Relaxed structures: Cd6S5Se

In Cd6S5Se, one Se atom in 4 was replaced by P or As. All runs used one cell of 48 atoms, in which the atoms and the lattice relaxed.

P substituting for Se in Cd6S5Se (P3m1), 1 in 4, spin-polarized, relaxed in r2SCAN:
{"group": "P3m1", "cell": {"a": 8.347, "c": 20.537}, "sites": [["Cd", "1a", 0, 0, 0.0044], ["Cd", "1a", 0, 0, 0.3321], ["Cd", "1a", 0, 0, 0.6669], ["Cd", "1c", "2/3", "1/3", 0.1682], ["Cd", "1c", "2/3", "1/3", 0.4976], ["Cd", "1c", "2/3", "1/3", 0.8376], ["Cd", "3d", 0.0021, 0.501, 0.6606], ["Cd", "3d", 0.1588, 0.3175, 0.8397], ["Cd", "3d", 0.1664, 0.3327, 0.4969], ["Cd", "3d", 0.167, 0.334, 0.168], ["Cd", "3d", 0.5001, 0.0001, 0.3327], ["Cd", "3d", 0.5004, 0.0009, 0.0033], ["P", "1a", 0, 0, 0.7894], ["S", "1a", 0, 0, 0.1283], ["S", "1a", 0, 0, 0.4561], ["S", "1c", "2/3", "1/3", 0.2922], ["S", "1c", "2/3", "1/3", 0.6219], ["S", "1c", "2/3", "1/3", 0.9619], ["S", "3d", 0.1657, 0.3314, 0.6209], ["S", "3d", 0.1667, 0.3333, 0.9634], ["S", "3d", 0.1669, 0.3338, 0.2921], ["S", "3d", 0.5001, 0.0003, 0.4568], ["S", "3d", 0.5002, 0.0003, 0.1274], ["Se", "3d", 0.0043, 0.5022, 0.7911]]}

P substituting for Se in Cd6S5Se (P3m1), 1 in 4, spin-polarized, relaxed in PBEsol:
{"group": "P3m1", "cell": {"a": 8.266, "c": 20.359}, "sites": [["Cd", "1a", 0, 0, 0.0044], ["Cd", "1a", 0, 0, 0.3321], ["Cd", "1a", 0, 0, 0.667], ["Cd", "1c", "2/3", "1/3", 0.1683], ["Cd", "1c", "2/3", "1/3", 0.4977], ["Cd", "1c", "2/3", "1/3", 0.8374], ["Cd", "3d", 0.0022, 0.5011, 0.6607], ["Cd", "3d", 0.1583, 0.3165, 0.8398], ["Cd", "3d", 0.1664, 0.3328, 0.497], ["Cd", "3d", 0.167, 0.334, 0.1681], ["Cd", "3d", 0.5001, 0.0001, 0.3328], ["Cd", "3d", 0.5005, 0.001, 0.0033], ["P", "1a", 0, 0, 0.7893], ["S", "1a", 0, 0, 0.1283], ["S", "1a", 0, 0, 0.4561], ["S", "1c", "2/3", "1/3", 0.2922], ["S", "1c", "2/3", "1/3", 0.622], ["S", "1c", "2/3", "1/3", 0.9617], ["S", "3d", 0.1656, 0.3311, 0.6209], ["S", "3d", 0.1667, 0.3334, 0.9634], ["S", "3d", 0.1669, 0.3338, 0.2921], ["S", "3d", 0.5002, 0.0003, 0.4568], ["S", "3d", 0.5002, 0.0004, 0.1274], ["Se", "3d", 0.005, 0.5025, 0.791]]}

As substituting for Se in Cd6S5Se (P3m1), 1 in 4, spin-polarized, relaxed in r2SCAN:
{"group": "P3m1", "cell": {"a": 8.357, "c": 20.579}, "sites": [["As", "1a", 0, 0, 0.788], ["Cd", "1a", 0, 0, 0.0043], ["Cd", "1a", 0, 0, 0.3323], ["Cd", "1a", 0, 0, 0.6619], ["Cd", "1c", "2/3", "1/3", 0.1687], ["Cd", "1c", "2/3", "1/3", 0.4975], ["Cd", "1c", "2/3", "1/3", 0.8382], ["Cd", "3d", 0.0019, 0.501, 0.6605], ["Cd", "3d", 0.1626, 0.3253, 0.8414], ["Cd", "3d", 0.1667, 0.3334, 0.1683], ["Cd", "3d", 0.1669, 0.3338, 0.496], ["Cd", "3d", 0.5001, 0.0001, 0.3324], ["Cd", "3d", 0.5008, 0.0017, 0.0044], ["S", "1a", 0, 0, 0.1282], ["S", "1a", 0, 0, 0.4561], ["S", "1c", "2/3", "1/3", 0.2923], ["S", "1c", "2/3", "1/3", 0.6217], ["S", "1c", "2/3", "1/3", 0.9624], ["S", "3d", 0.1667, 0.3335, 0.2922], ["S", "3d", 0.1669, 0.3338, 0.6197], ["S", "3d", 0.1672, 0.3343, 0.9648], ["S", "3d", 0.5002, 0.0004, 0.1282], ["S", "3d", 0.5005, 0.0009, 0.4562], ["Se", "3d", 0.0032, 0.5016, 0.7908]]}

As substituting for Se in Cd6S5Se (P3m1), 1 in 4, spin-polarized, relaxed in PBEsol:
{"group": "P3m1", "cell": {"a": 8.275, "c": 20.405}, "sites": [["As", "1a", 0, 0, 0.7878], ["Cd", "1a", 0, 0, 0.0044], ["Cd", "1a", 0, 0, 0.3324], ["Cd", "1a", 0, 0, 0.6616], ["Cd", "1c", "2/3", "1/3", 0.1687], ["Cd", "1c", "2/3", "1/3", 0.4976], ["Cd", "1c", "2/3", "1/3", 0.8381], ["Cd", "3d", 0.0019, 0.501, 0.6606], ["Cd", "3d", 0.1622, 0.3245, 0.8416], ["Cd", "3d", 0.1667, 0.3333, 0.1683], ["Cd", "3d", 0.167, 0.3339, 0.496], ["Cd", "3d", 0.5001, 0.0001, 0.3324], ["Cd", "3d", 0.5009, 0.0019, 0.0045], ["S", "1a", 0, 0, 0.1282], ["S", "1a", 0, 0, 0.4561], ["S", "1c", "2/3", "1/3", 0.2923], ["S", "1c", "2/3", "1/3", 0.6217], ["S", "1c", "2/3", "1/3", 0.9622], ["S", "3d", 0.1667, 0.3334, 0.2921], ["S", "3d", 0.1669, 0.3338, 0.6196], ["S", "3d", 0.1672, 0.3344, 0.9648], ["S", "3d", 0.5002, 0.0004, 0.1282], ["S", "3d", 0.5005, 0.001, 0.4561], ["Se", "3d", 0.0038, 0.5019, 0.7908]]}
